AuCuPdSn (Ama2)

This crystal was built from AuCuNiSn (Ama2; itself made from Ni3Sn by substitution) by replacing Ni by Pd.

How was it computed?
The geometry is from r2SCAN (VASP, 500 eV cutoff) under symmetry constraints. Values from PBEsol (VASP) and the machine-learned potential PET-OMat-S follow a separate relaxation.

Computing times, on virtual CPUs of a shared AMD EPYC server
Method | k-points | One run
r2SCAN (VASP) | 9×8×8 | 2.9 min on 16 CPUs
PBEsol (VASP) | 9×8×8 | 1.7 min on 12 CPUs
PET-OMat-S | n/a | under 1 s on 1 CPU
One run is the wall time to compute the 8-atom cell from scratch, at fixed geometry with those k-points, plus any analysis of its bands, orbitals and charges, which differs between methods.

The density of states is a broadened average over interpolated bands, and can be 20% or more from the value at the Fermi level itself.

Where are the atoms?
{"space_group": "Ama2 (No. 40)", "abc_angstrom": [4.604, 9.937, 5.74], "angles": [90, 90, 90], "sites": [["Pd", "4b", 0.75, 0.0903, 0.2665], ["Cu", "4b", 0.25, 0.4175, 0.2562], ["Sn", "4b", 0.25, 0.1624, 0.4946], ["Au", "4b", 0.25, 0.1491, 0.9826]]}

What does the calculation predict?
Property | r2SCAN | PBEsol | PET-OMat-S
Formation energy (eV/atom) | −0.179 | −0.231 | −0.210
Volume per atom (Å³) | 16.41 | 16.01 | 16.82
Bulk modulus (GPa) | n/a | n/a | 115
Density of states at E_F (states/eV per atom) | 0.36 | 0.37 | n/a

It has no band gap in r2SCAN.

What is known of its stability?
At 0 K, PET-OMat-S finds no imaginary vibration in a supercell of 64 atoms.